BaScAs (P4/nmm)

The starting structure is a calculated one from the Alexandria database (agm001048323).

Our DFT code relaxed the cell in r2SCAN, with our DFT code's soft PAW datasets, plane waves to 500 eV, Gaussian smearing of 0.1 eV. That geometry also served for the hybrid HSE06 (our DFT code). A copy was also relaxed with PBEsol (our DFT code) and the machine-learned potential PET-MAD-S 1.6.

Computing times, on virtual CPUs of a shared AMD EPYC server
Method | k-points | One run
r2SCAN (our DFT code) | 9×9×4 | 54 s on 1 CPU
r2SCAN (VASP) | 9×9×4 | not given
PBEsol (our DFT code) | 9×9×4 | 34 s on 1 CPU
r2SCAN+SOC (our DFT code) | 9×9×4 | 2 min on 2 CPUs
HSE06 (our DFT code) | 9×9×4 | 44 s on 8 CPUs
HISS (our DFT code) | 9×9×4 | 58 s on 8 CPUs
PET-MAD-S 1.6 | n/a | under 1 s on 1 CPU
One run is the wall time to compute the 6-atom cell from scratch, at fixed geometry with those k-points, plus any analysis of its bands, orbitals and charges, which differs between methods.

HSE06 tends to make a metal's bands too wide and its moments too large, so a GGA is often nearer to measurement. The density of states is a broadened average over interpolated bands, and can be 20% or more from the value at the Fermi level itself.

Property | r2SCAN | HSE06 | PBEsol | PET-MAD-S 1.6
Formation energy (eV/atom) | −1.111 | n/a | −0.962 | −1.076
Volume per atom (Å³) | 33.89 | n/a | 31.78 | 32.90
Bulk modulus (GPa) | n/a | n/a | 24 | 25
Density of states at E_F (states/eV per atom) | 0.83 | 0.48 | 1.05 | n/a
Shear modulus (GPa) | n/a | n/a | 13 | 10
Debye temperature from elasticity (K) | n/a | n/a | 181 | 159
Highest phonon at Γ (cm⁻¹) | n/a | n/a | 278 | 282

It has no band gap in r2SCAN. It has none in HSE06 or HISS either.

At 0 K, PBEsol finds no imaginary vibration at the zone centre.

The crystal is tetragonal (P4/nmm). Its primitive cell in fractional coordinates:
a, b, c = 4.351, 4.351, 10.743 Å; α, β, γ = 90°, 90°, 90°
Sc 0 0 0
Sc 0.5 0.5 0
As 0.5 0 0.8397
As 0 0.5 0.1603
Ba 0.5 0 0.3014
Ba 0 0.5 0.6986